Triclinic Mg2Zn4Se4STe from first principles

This crystal was built from Mg2Zn4S5Te (P3; itself made from ZnS by substitution) by replacing 80% of the S by Se in an ordered pattern.

The DFT code relaxed the cell in r2SCAN, with the DFT code's soft PAW datasets, plane waves to 500 eV, Gaussian smearing of 0.02 eV. A copy was also relaxed with the hybrid HSE06 and PBEsol.

Computing times, on virtual CPUs of a shared AMD EPYC server
Method | k-points | One run
r2SCAN | 4×4×4 | 2.9 min on 1 CPU
PBEsol | 4×4×4 | 99 s on 1 CPU
HSE06 | 3×3×3 | 2.1 min on 2 CPUs
One run is the wall time to compute the 12-atom cell from scratch, at fixed geometry with those k-points, plus any analysis of its bands, orbitals and charges, which differs between methods. Semilocal runs correct the energies, forces and stresses of HSE06 for a coarse k-mesh, and a single run's time leaves them out.

Spin-orbit coupling is left out of the properties listed below, though the crystal holds Te. The formation energy's elemental references include the S8 molecule. The HSE06 k-mesh is coarse, which can put its gap about 0.05 eV off.

The crystal is triclinic (P1). Its primitive cell in POSCAR format:
Mg2Zn4Se4STe
1.0
7.1122 0.0088 -0.0022
-3.5485 6.137 0.0063
-0.002 0.0056 6.6705
Mg Se S Zn Te
2 4 1 4 1
Direct
0.9889 0.9881 0.9997
0.345 0.6661 0.9623
0.9968 0.9966 0.3879
0.3439 0.0187 0.8727
0.6669 0.3368 0.3725
0.9818 0.3268 0.8727
0.6743 0.656 0.8713
0.3366 0.0204 0.5046
0.6669 0.3443 0.0005
0.9797 0.3169 0.5046
0.6829 0.6627 0.5193
0.3365 0.6666 0.3819

Band gap (eV): r2SCAN gives 2.31, HSE06 gives 2.71, PBEsol gives 1.67
Formation energy (eV/atom): r2SCAN gives −1.015, HSE06 gives −1.014, PBEsol gives −0.818
Volume per atom (Å³): r2SCAN gives 24.28, HSE06 gives 24.58, PBEsol gives 23.92
Mean static permittivity: r2SCAN gives 8.7, PBEsol gives 9.4
Bulk modulus (GPa): HSE06 gives 56, PBEsol gives 57

In r2SCAN the gap is direct; the valence edge is mainly Se p and Te p; the conduction edge is mainly Zn s and Se s.

At 0 K, r2SCAN finds no imaginary vibration at the zone centre.